Relaxed structures: Cu2HgSiTe4

The Cu and Hg atoms of Cu2HgSiTe4 were arranged in different patterns on the sites that they share. All patterns used one cell of 16 atoms with 6 of these sites, and the atoms and the lattice relaxed.

Cu2HgSiTe4 (Fmm2), relaxed in r2SCAN (VASP):
{"group": "Fmm2", "cell": {"a": 8.702, "b": 8.703, "c": 11.838}, "sites": [["Cu", "8b", 0.25, 0.25, 0.25], ["Hg", "4a", 0, 0, 0.9996], ["Si", "4a", 0, 0, 0.5003], ["Te", "8c", 0, 0.229, 0.6352], ["Te", "8d", 0.2285, 0, 0.3648]]}

Cu2HgSiTe4 (Fmm2), relaxed in PBEsol (VASP):
{"group": "Fmm2", "cell": {"a": 8.629, "b": 8.639, "c": 11.752}, "sites": [["Cu", "8b", 0.25, 0.25, 0.2501], ["Hg", "4a", 0, 0, 0.9998], ["Si", "4a", 0, 0, 0.5002], ["Te", "8c", 0, 0.2307, 0.6364], ["Te", "8d", 0.2304, 0, 0.3635]]}

Cu2HgSiTe4 (Fmm2), relaxed in LDA (CP2K):
{"group": "Fmm2", "cell": {"a": 8.583, "b": 8.589, "c": 11.734}, "sites": [["Cu", "8b", 0.25, 0.25, 0.25], ["Hg", "4a", 0, 0, 0.9998], ["Si", "4a", 0, 0, 0.5001], ["Te", "8c", 0, 0.2308, 0.6359], ["Te", "8d", 0.2305, 0, 0.364]]}

Cu2HgSiTe4 (C2), relaxed in r2SCAN (VASP):
{"group": "C2", "cell": {"a": 8.606, "b": 12.142, "c": 6.086, "beta": 134.98}, "sites": [["Cu", "2a", 0, 0.0001, 0], ["Cu", "2b", 0, 0.2498, 0.5], ["Hg", "2b", 0, 0.7502, 0.5], ["Si", "2a", 0, 0.5, 0], ["Te", "4c", 0.2283, 0.3822, 0.4939], ["Te", "4c", 0.2346, 0.1177, 0.9632]]}

Cu2HgSiTe4 (C2), relaxed in PBEsol (VASP):
{"group": "C2", "cell": {"a": 8.535, "b": 12.054, "c": 6.036, "beta": 134.97}, "sites": [["Cu", "2a", 0, 0, 0], ["Cu", "2b", 0, 0.2498, 0.5], ["Hg", "2b", 0, 0.7503, 0.5], ["Si", "2a", 0, 0.5, 0], ["Te", "4c", 0.2301, 0.3817, 0.4986], ["Te", "4c", 0.2318, 0.1183, 0.9625]]}

Cu2HgSiTe4 (C2), relaxed in LDA (CP2K):
{"group": "C2", "cell": {"a": 8.504, "b": 11.991, "c": 6.014, "beta": 134.98}, "sites": [["Cu", "2a", 0, 0, 0], ["Cu", "2b", 0, 0.2498, 0.5], ["Hg", "2b", 0, 0.7502, 0.5], ["Si", "2a", 0, 0.5, 0], ["Te", "4c", 0.2303, 0.3817, 0.4983], ["Te", "4c", 0.2323, 0.1183, 0.963]]}

Cu2HgSiTe4 (Ama2), relaxed in PBEsol (VASP):
{"group": "Ama2", "cell": {"a": 8.502, "b": 8.557, "c": 12.079}, "sites": [["Cu", "4a", 0, 0, 0.5066], ["Cu", "4b", 0.25, 0.2376, 0.751], ["Hg", "4a", 0, 0, 0.9908], ["Si", "4b", 0.25, 0.2574, 0.2494], ["Te", "4b", 0.25, 0.4987, 0.1225], ["Te", "4b", 0.25, 0.4991, 0.6419], ["Te", "8c", 0.0005, 0.2288, 0.3689]]}

Cu2HgSiTe4 (Ama2), relaxed in LDA (CP2K):
{"group": "Ama2", "cell": {"a": 8.471, "b": 8.525, "c": 12.012}, "sites": [["Cu", "4a", 0, 0, 0.5063], ["Cu", "4b", 0.25, 0.2374, 0.7511], ["Hg", "4a", 0, 0, 0.9914], ["Si", "4b", 0.25, 0.2578, 0.2494], ["Te", "4b", 0.25, 0.4985, 0.1223], ["Te", "4b", 0.25, 0.4992, 0.642], ["Te", "8c", 0.0008, 0.2294, 0.3688]]}

Cu2HgSiTe4 (Aem2), relaxed in PBEsol (VASP):
{"group": "Aem2", "cell": {"a": 8.558, "b": 8.501, "c": 12.067}, "sites": [["Cu", "4a", 0, 0, 0.4936], ["Cu", "4c", 0.2331, 0.25, 0.7498], ["Hg", "4b", 0.5, 0, 0.0091], ["Si", "4c", 0.2405, 0.25, 0.2507], ["Te", "4c", 0.0047, 0.25, 0.3805], ["Te", "4c", 0.4969, 0.25, 0.8548], ["Te", "8d", 0.2257, 0.0005, 0.1307]]}

Cu2HgSiTe4 (Aem2), relaxed in LDA (CP2K):
{"group": "Aem2", "cell": {"a": 8.529, "b": 8.467, "c": 12.004}, "sites": [["Cu", "4a", 0, 0, 0.4937], ["Cu", "4c", 0.2333, 0.25, 0.7499], ["Hg", "4b", 0.5, 0, 0.0088], ["Si", "4c", 0.2412, 0.25, 0.2508], ["Te", "4c", 0.0053, 0.25, 0.3802], ["Te", "4c", 0.4964, 0.25, 0.8551], ["Te", "8d", 0.2263, 0.0008, 0.1307]]}
